Relaxed structures: Fe2Ni7

One point defect at a time was put into Fe2Ni7: Fe vacancy; Ni-on-Fe antisite; Ni vacancy (11-fold site). The perfect cell has 27 atoms. Its lattice was held, and the atoms relaxed.

A neutral Fe vacancy in Fe2Ni7 (P-62m), 27-atom cell, spin-polarized, relaxed in PBEsol:
{"group": "P-6", "cell": {"a": 6.747, "c": 7.288}, "sites": [["Fe", "1c", "1/3", "2/3", 0], ["Fe", "2g", 0, 0, 0.2533], ["Fe", "2h", "1/3", "2/3", 0.3403], ["Ni", "1f", "2/3", "1/3", 0.5], ["Ni", "2i", "2/3", "1/3", 0.1595], ["Ni", "3j", 0.3155, 0.0234, 0], ["Ni", "3k", 0.0241, 0.7168, 0.5], ["Ni", "6l", 0.0289, 0.6735, 0.1667], ["Ni", "6l", 0.3577, 0.0276, 0.3328]]}

A neutral Fe vacancy in Fe2Ni7 (P-62m), 27-atom cell, spin-polarized, relaxed in r2SCAN:
{"group": "P-6", "cell": {"a": 6.792, "c": 7.341}, "sites": [["Fe", "1c", "1/3", "2/3", 0], ["Fe", "2g", 0, 0, 0.2578], ["Fe", "2h", "1/3", "2/3", 0.3399], ["Ni", "1f", "2/3", "1/3", 0.5], ["Ni", "2i", "2/3", "1/3", 0.1605], ["Ni", "3j", 0.3237, 0.025, 0], ["Ni", "3k", 0.0218, 0.7142, 0.5], ["Ni", "6l", 0.0275, 0.6747, 0.1663], ["Ni", "6l", 0.3595, 0.0284, 0.333]]}

A neutral Ni-on-Fe antisite in Fe2Ni7 (P-62m), 27-atom cell, spin-polarized, relaxed in PBEsol:
{"group": "P-6", "cell": {"a": 6.747, "c": 7.288}, "sites": [["Fe", "1c", "1/3", "2/3", 0], ["Fe", "2g", 0, 0, 0.3292], ["Fe", "2h", "1/3", "2/3", 0.3339], ["Ni", "1a", 0, 0, 0], ["Ni", "1f", "2/3", "1/3", 0.5], ["Ni", "2i", "2/3", "1/3", 0.1658], ["Ni", "3j", 0.3601, 0.0257, 0], ["Ni", "3k", 0.0262, 0.6965, 0.5], ["Ni", "6l", 0.0279, 0.693, 0.1667], ["Ni", "6l", 0.3614, 0.0272, 0.3331]]}

A neutral Ni-on-Fe antisite in Fe2Ni7 (P-62m), 27-atom cell, spin-polarized, relaxed in r2SCAN:
{"group": "P-6", "cell": {"a": 6.792, "c": 7.341}, "sites": [["Fe", "1c", "1/3", "2/3", 0], ["Fe", "2g", 0, 0, 0.3277], ["Fe", "2h", "1/3", "2/3", 0.334], ["Ni", "1a", 0, 0, 0], ["Ni", "1f", "2/3", "1/3", 0.5], ["Ni", "2i", "2/3", "1/3", 0.1653], ["Ni", "3j", 0.3595, 0.0255, 0], ["Ni", "3k", 0.0237, 0.6972, 0.5], ["Ni", "6l", 0.0253, 0.6926, 0.1664], ["Ni", "6l", 0.3642, 0.0283, 0.333]]}

A neutral Ni vacancy (11-fold site) in Fe2Ni7 (P-62m), 27-atom cell, spin-polarized, relaxed in PBEsol:
{"group": "P-62m", "cell": {"a": 6.747, "c": 7.288}, "sites": [["Fe", "2d", "1/3", "2/3", 0.5], ["Fe", "4h", "1/3", "2/3", 0.1661], ["Ni", "2e", 0, 0, 0.3335], ["Ni", "3f", 0, 0.6394, 0], ["Ni", "3g", 0, 0.3068, 0.5], ["Ni", "6i", 0, 0.2985, 0.1632], ["Ni", "6i", 0, 0.6403, 0.3319]]}

A neutral Ni vacancy (11-fold site) in Fe2Ni7 (P-62m), 27-atom cell, spin-polarized, relaxed in r2SCAN:
{"group": "P-62m", "cell": {"a": 6.792, "c": 7.341}, "sites": [["Fe", "2d", "1/3", "2/3", 0.5], ["Fe", "4h", "1/3", "2/3", 0.1666], ["Ni", "2e", 0, 0, 0.3358], ["Ni", "3f", 0, 0.6383, 0], ["Ni", "3g", 0, 0.3072, 0.5], ["Ni", "6i", 0, 0.2966, 0.1629], ["Ni", "6i", 0, 0.6427, 0.3319]]}
